Computed properties of NbRuNiAl (P4mm)

NbRuNiAl was built from TaRuNiAl (P4mm; itself made from RuAl by substitution) by replacing Ta by Nb.

How was it computed?
We optimised the atoms and lattice with plane-wave PBEsol, keeping the symmetry. For comparison we relaxed it with the machine-learned potential MACE-MPA-0.

Computing times, on virtual CPUs of a shared Intel Xeon (Granite Rapids) server
Method | k-points | One run
PBEsol | 14×14×7 | 59 s on 1 CPU
MACE-MPA-0 | n/a | under 1 s on 1 CPU
One run is the wall time to compute the 4-atom cell from scratch, at fixed geometry with those k-points, plus any analysis of its bands, orbitals and charges, which differs between methods.

The properties listed below are for a state with no moment on Ni. The plasma energy is the unscreened one, from the bands' slopes on the Fermi surface, which was sampled on a fine grid of its own, and not on the k-mesh. It is not the plasmon's energy, which is shifted by transitions between bands. Among metals that have been measured, Drude fits to optical data mostly come within 10% of such values for simple and noble metals. They are up to about 40% lower for transition metals and their compounds, and lower still for strongly correlated ones. The mean over directions is a root mean square. The product ρλ of resistivity and mean free path follows from the Fermi surface alone, which was sampled on a fine grid of its own, and not on the k-mesh. It assumes one mean free path λ for all electrons, and gives neither ρ nor λ by itself. The smaller it is, the less resistivity a thin film's or wire's surfaces add. As a guide to real films it is rough: among metals that have been measured, fits to resistivity against thickness match it for some, and are larger for most, at times tenfold. The mean over directions is a harmonic one.

Where are the atoms?
The crystal is tetragonal (P4mm). Its primitive cell in JSON:
{"lattice_angstrom": [[2.9656, 0.0, 0.0], [0.0, 2.9656, 0.0], [0.0, 0.0, 6.2446]], "species": ["Al", "Ni", "Ru", "Nb"], "fractional": [[0.0, 0.0, 0.9922], [0.5, 0.5, 0.7737], [0.5, 0.5, 0.2363], [0.0, 0.0, 0.4978]]}

What is known of its stability?
At 0 K, PBEsol finds an imaginary vibration in a supercell of 72 atoms, which may only come from too few k-points.

What does the calculation predict?
Method | Formation energy (eV/atom) | Volume per atom (Å³) | Drude plasma energy (mean over directions), in eV | Resistivity times mean free path, ρλ (mean over directions), in 10⁻¹⁶ Ω m²
PBEsol | −0.412 | 13.73 | 4.71 | 8.56
MACE-MPA-0 | −0.440 | 14.29 | n/a | n/a

It has no band gap in PBEsol, and the states at the Fermi level are mainly Nb d, Ni d and Ru d.